Relaxed structures: Na2SrThTe4

In Na2SrThTe4, one Te atom in 16 (next to 3 Na, 1 Sr and 2 Th) was replaced by S, Cl or Sb. All runs used one cell of 32 atoms, in which the atoms and the lattice relaxed.

Na2SrThTe4 (P2/m), relaxed in HSE06:
{"group": "P2/m", "cell": {"a": 7.932, "b": 4.613, "c": 8.019, "beta": 109.12}, "sites": [["Na", "1a", 0, 0, 0], ["Na", "1f", 0, 0.5, 0.5], ["Sr", "1e", 0.5, 0.5, 0], ["Te", "2m", 0.2579, 0, 0.7356], ["Te", "2n", 0.2611, 0.5, 0.2679], ["Th", "1g", 0.5, 0, 0.5]]}

Na2SrThTe4 (P2/m), relaxed in PBEsol:
{"group": "P2/m", "cell": {"a": 7.815, "b": 4.574, "c": 7.932, "beta": 109.32}, "sites": [["Na", "1a", 0, 0, 0], ["Na", "1f", 0, 0.5, 0.5], ["Sr", "1e", 0.5, 0.5, 0], ["Te", "2m", 0.256, 0, 0.7363], ["Te", "2n", 0.2597, 0.5, 0.2666], ["Th", "1g", 0.5, 0, 0.5]]}

Na2SrThTe4 (P2/m), relaxed in r2SCAN:
{"group": "P2/m", "cell": {"a": 7.921, "b": 4.629, "c": 8.036, "beta": 109.25}, "sites": [["Na", "1a", 0, 0, 0], ["Na", "1f", 0, 0.5, 0.5], ["Sr", "1e", 0.5, 0.5, 0], ["Te", "2m", 0.2569, 0, 0.7359], ["Te", "2n", 0.2596, 0.5, 0.2667], ["Th", "1g", 0.5, 0, 0.5]]}

S substituting for Te (next to 3 Na, 1 Sr and 2 Th) in Na2SrThTe4 (P2/m), 1 in 16, relaxed in HSE06:
32
Lattice="0 -9.1624 0 5.3302 -4.5812 7.6016 -10.4755 0 7.4964" pbc="T T T"
Te -2.697 -9.141 1.964
Te -2.697 -4.603 1.964
Te 1.358 -2.291 2.023
Na -1.172 -6.872 3.693
Th -5.24 -9.15 3.764
Th -5.24 -4.594 3.764
Na -1.289 -2.291 3.761
Te -3.972 -6.872 5.535
Te -3.942 -2.291 5.505
Te 0.111 -9.141 5.556
Te 0.111 -4.603 5.556
Sr 1.363 -11.453 7.536
Na -2.585 -9.146 7.546
Na 5.267 -9.117 7.525
Na -2.585 -4.598 7.546
Na 5.267 -4.627 7.525
Sr -6.524 -2.291 7.526
Sr -6.621 -6.872 7.607
Sr 1.374 -6.872 7.58
Te -5.266 -9.163 9.51
Te -5.266 -4.581 9.51
Te -1.207 -11.453 9.592
Te -1.198 -6.872 9.609
S -8.747 -6.872 9.828
Th -7.84 -9.084 11.243
Th -7.84 -4.66 11.243
Na -3.884 -11.453 11.329
Na -3.863 -6.872 11.33
Te -6.551 -11.453 13.014
Te -2.459 -9.173 13.149
Te -6.504 -6.872 13.083
Te -2.459 -4.571 13.149

S substituting for Te (next to 3 Na, 1 Sr and 2 Th) in Na2SrThTe4 (P2/m), 1 in 16, relaxed in PBEsol:
32
Lattice="0 -9.0849 0 5.2256 -4.5424 7.4862 -10.3483 0 7.4375" pbc="T T T"
Te -2.654 -9.063 1.945
Te -2.654 -4.565 1.945
Te 1.321 -2.271 1.982
Na -1.148 -6.814 3.627
Th -5.178 -9.073 3.734
Th -5.178 -4.555 3.734
Na -1.287 -2.271 3.717
Te 0.073 -9.064 5.487
Te -3.921 -6.814 5.488
Te 0.073 -4.564 5.487
Te -3.896 -2.271 5.462
Sr 1.311 -11.356 7.435
Na -2.571 -9.069 7.458
Na 5.185 -9.083 7.451
Sr -6.554 -6.814 7.529
Sr 1.33 -6.814 7.477
Na -2.571 -4.558 7.458
Na 5.185 -4.544 7.451
Sr -6.457 -2.271 7.452
Te -5.21 -9.085 9.405
Te -5.21 -4.542 9.405
Te -1.235 -11.356 9.46
Te -1.222 -6.814 9.476
S -8.673 -6.814 9.703
Th -7.768 -9.008 11.125
Th -7.768 -4.619 11.125
Na -3.866 -11.356 11.196
Na -3.848 -6.814 11.199
Te -6.5 -11.356 12.875
Te -6.447 -6.814 12.949
Te -2.485 -9.095 12.989
Te -2.485 -4.532 12.989

S substituting for Te (next to 3 Na, 1 Sr and 2 Th) in Na2SrThTe4 (P2/m), 1 in 16, relaxed in r2SCAN:
32
Lattice="0 -9.1948 0 5.3049 -4.5974 7.593 -10.4791 0 7.5253" pbc="T T T"
Te -2.689 -9.173 1.97
Te -2.689 -4.619 1.97
Te 1.341 -2.299 2.01
Na -1.171 -6.896 3.689
Th -5.241 -9.182 3.778
Th -5.241 -4.61 3.778
Na -1.297 -2.299 3.766
Te -3.941 -2.299 5.528
Te 0.089 -9.173 5.559
Te -3.97 -6.896 5.557
Te 0.089 -4.62 5.559
Sr 1.342 -11.494 7.537
Na 5.253 -9.165 7.534
Na 5.253 -4.628 7.534
Sr -6.534 -2.299 7.545
Na -2.599 -9.178 7.556
Sr -6.634 -6.896 7.625
Sr 1.356 -6.896 7.58
Na -2.599 -4.614 7.556
Te -5.276 -9.194 9.527
Te -5.276 -4.598 9.527
Te -1.238 -11.494 9.589
Te -1.227 -6.896 9.605
S -8.78 -6.896 9.836
Na -3.907 -11.494 11.342
Th -7.858 -9.117 11.267
Na -3.885 -6.896 11.344
Th -7.858 -4.675 11.267
Te -6.566 -11.494 13.046
Te -6.518 -6.896 13.113
Te -2.496 -9.205 13.16
Te -2.496 -4.587 13.16

Cl substituting for Te (next to 3 Na, 1 Sr and 2 Th) in Na2SrThTe4 (P2/m), 1 in 16, spin-polarized, relaxed in HSE06:
32
Lattice="0 -9.1161 0 5.3731 -4.558 7.6453 -10.5087 0 7.5037" pbc="T T T"
Te 1.319 -2.279 1.94
Te -2.72 -9.102 1.97
Te -2.72 -4.572 1.97
Th -5.263 -9.113 3.759
Na -1.276 -6.837 3.77
Th -5.263 -4.562 3.759
Na -1.281 -2.279 3.761
Te -3.953 -2.279 5.511
Te 0.138 -9.11 5.56
Te -4 -6.837 5.554
Te 0.138 -4.564 5.56
Na 5.277 -8.904 7.515
Na 5.277 -4.77 7.515
Sr -6.545 -2.279 7.528
Sr 1.375 -11.395 7.605
Na -2.579 -9.107 7.561
Sr -6.63 -6.837 7.616
Sr 1.408 -6.837 7.58
Na -2.579 -4.567 7.561
Te -5.276 -9.122 9.529
Te -5.276 -4.552 9.529
Te -1.197 -11.395 9.628
Te -1.182 -6.837 9.632
Cl -8.744 -6.837 9.836
Na -3.856 -11.395 11.361
Th -7.773 -9.31 11.366
Na -3.875 -6.837 11.373
Th -7.773 -4.364 11.366
Te -6.57 -6.837 13.025
Te -2.433 -13.658 13.193
Te -2.433 -9.132 13.193
Te -6.416 -11.395 13.26

Cl substituting for Te (next to 3 Na, 1 Sr and 2 Th) in Na2SrThTe4 (P2/m), 1 in 16, spin-polarized, relaxed in PBEsol (doubtful):
32
Lattice="0 -9.0256 0 5.2668 -4.5128 7.5214 -10.3788 0 7.4368" pbc="T T T"
Te -2.662 -9.003 1.934
Te -2.662 -4.535 1.934
Te 1.349 -2.256 1.994
Na -1.315 -6.769 3.716
Na -1.295 -2.256 3.709
Te 0.108 -8.995 5.464
Te -3.934 -6.769 5.508
Te 0.108 -4.544 5.464
Te -3.896 -2.256 5.476
Sr 1.308 -11.282 7.474
Na -2.563 -9.015 7.462
Na 5.204 -8.908 7.461
Sr -6.521 -6.769 7.489
Sr 1.348 -6.769 7.499
Na 5.204 -4.63 7.461
Na -2.563 -4.524 7.462
Sr -6.46 -2.256 7.456
Te -5.225 -9.008 9.431
Te -5.225 -4.53 9.431
Te -1.238 -11.282 9.466
Te -1.221 -6.769 9.471
Cl -8.716 -6.769 9.632
Na -3.834 -11.282 11.221
Th -7.707 -9.052 11.222
Th 0.064 -9.029 11.242
Na -3.817 -6.769 11.235
Th -7.707 -4.486 11.222
Th 0.064 -4.509 11.242
Te -6.439 -11.282 12.999
Te -2.473 -9.037 13.033
Te -6.449 -6.769 12.965
Te -2.473 -4.502 13.033

Cl substituting for Te (next to 3 Na, 1 Sr and 2 Th) in Na2SrThTe4 (P2/m), 1 in 16, spin-polarized, relaxed in r2SCAN:
32
Lattice="0 -9.1408 0 5.3518 -4.5704 7.6466 -10.5056 0 7.5321" pbc="T T T"
Te 1.299 -2.285 1.926
Te -2.707 -9.127 1.977
Te -2.707 -4.584 1.977
Th -5.26 -9.136 3.775
Na -1.268 -6.856 3.771
Th -5.26 -4.575 3.775
Na -1.286 -2.285 3.768
Te -3.948 -2.285 5.537
Te 0.119 -9.135 5.571
Te -3.992 -6.856 5.578
Te 0.119 -4.576 5.571
Na 5.263 -8.945 7.528
Na 5.263 -4.766 7.528
Sr -6.551 -2.285 7.549
Sr 1.364 -11.426 7.614
Na -2.587 -9.132 7.578
Sr -6.638 -6.856 7.638
Sr 1.393 -6.856 7.589
Na -2.587 -4.579 7.578
Te -5.278 -9.146 9.55
Te -5.278 -4.566 9.55
Te -1.22 -11.426 9.634
Te -1.204 -6.856 9.638
Cl -8.777 -6.856 9.839
Na -3.87 -11.426 11.385
Th -7.784 -9.335 11.393
Na -3.888 -6.856 11.392
Th -7.784 -4.376 11.393
Te -6.574 -6.856 13.061
Te -2.462 -13.696 13.215
Te -2.462 -9.156 13.215
Te -6.417 -11.426 13.301

Sb substituting for Te (next to 3 Na, 1 Sr and 2 Th) in Na2SrThTe4 (P2/m), 1 in 16, spin-polarized, relaxed in HSE06:
32
Lattice="0 -9.2361 0 5.276 -4.6181 7.5784 -10.5819 0 7.6233" pbc="T T T"
Te -2.746 -9.221 2.029
Te -2.746 -4.633 2.029
Sb 1.39 -6.927 2.071
Te 1.392 -2.309 2.077
Th 2.673 -9.242 3.843
Th 2.673 -4.612 3.843
Na -1.312 -2.309 3.795
Na -1.411 -6.927 3.869
Te 0.09 -9.213 5.573
Te -4.045 -6.927 5.563
Te 0.09 -4.641 5.573
Te -4.029 -2.309 5.559
Sr -6.649 -6.927 7.527
Sr 1.315 -11.545 7.579
Na -2.663 -9.232 7.576
Sr 1.345 -6.927 7.594
Na -2.663 -4.622 7.576
Sr -6.65 -2.309 7.601
Na -10.525 -9.223 7.69
Na -10.525 -4.632 7.69
Te -1.306 -11.545 9.601
Te -5.44 -9.199 9.579
Te -1.292 -6.927 9.594
Te -5.44 -4.655 9.579
Na -4.002 -11.545 11.373
Th -0.027 -9.23 11.365
Na -3.998 -6.927 11.372
Th -0.027 -4.624 11.365
Te -2.566 -9.223 13.137
Te -2.566 -4.631 13.137
Te -6.62 -11.545 13.235
Te -6.614 -6.927 13.232

Sb substituting for Te (next to 3 Na, 1 Sr and 2 Th) in Na2SrThTe4 (P2/m), 1 in 16, spin-polarized, relaxed in PBEsol:
32
Lattice="0 -9.1648 0 5.1523 -4.5824 7.4843 -10.401 0 7.5752" pbc="T T T"
Te -2.666 -9.149 2.016
Sb 1.364 -6.874 2.04
Te -2.666 -4.598 2.016
Te 1.335 -2.291 2.044
Th 2.592 -9.166 3.795
Na -1.343 -6.874 3.824
Th 2.592 -4.581 3.795
Na -1.302 -2.291 3.778
Te 0.049 -9.15 5.549
Te -3.974 -6.874 5.524
Te 0.049 -4.597 5.549
Te -3.966 -2.291 5.526
Sr 1.28 -11.456 7.506
Na -2.64 -9.159 7.507
Sr -6.563 -6.874 7.468
Sr 1.31 -6.874 7.517
Na -2.64 -4.588 7.507
Sr -6.559 -2.291 7.538
Na -10.336 -9.148 7.636
Na -10.336 -4.599 7.636
Te -1.318 -11.456 9.496
Te -5.354 -9.129 9.483
Te -1.299 -6.874 9.488
Te -5.354 -4.618 9.483
Th -0.057 -9.16 11.246
Th -0.057 -4.587 11.246
Na -3.966 -11.456 11.256
Na -3.957 -6.874 11.25
Te -2.58 -9.149 13.004
Te -2.58 -4.598 13.004
Te -6.524 -11.456 13.113
Te -6.513 -6.874 13.113

Sb substituting for Te (next to 3 Na, 1 Sr and 2 Th) in Na2SrThTe4 (P2/m), 1 in 16, spin-polarized, relaxed in r2SCAN:
32
Lattice="0 -9.2707 0 5.2543 -4.6354 7.5857 -10.5663 0 7.65" pbc="T T T"
Te -2.727 -9.256 2.033
Te -2.727 -4.65 2.033
Sb 1.379 -6.953 2.065
Te 1.367 -2.318 2.071
Th 2.654 -9.276 3.843
Th 2.654 -4.631 3.843
Na -1.317 -2.318 3.811
Na -1.396 -6.953 3.876
Te 0.072 -9.252 5.597
Te -4.031 -6.953 5.587
Te 0.072 -4.654 5.597
Te -4.019 -2.318 5.584
Sr 1.307 -11.588 7.595
Na -2.667 -9.267 7.597
Sr -6.646 -6.953 7.555
Sr 1.335 -6.953 7.607
Na -2.667 -4.64 7.597
Sr -6.648 -2.318 7.623
Na -10.512 -9.261 7.706
Na -10.512 -4.645 7.706
Te -1.321 -11.588 9.614
Te -5.428 -9.237 9.599
Te -1.306 -6.953 9.608
Te -5.428 -4.669 9.599
Na -4.006 -11.588 11.398
Th -0.038 -9.265 11.387
Na -4.001 -6.953 11.395
Th -0.038 -4.641 11.387
Te -2.586 -9.259 13.166
Te -2.586 -4.647 13.166
Te -6.616 -11.588 13.265
Te -6.608 -6.953 13.264
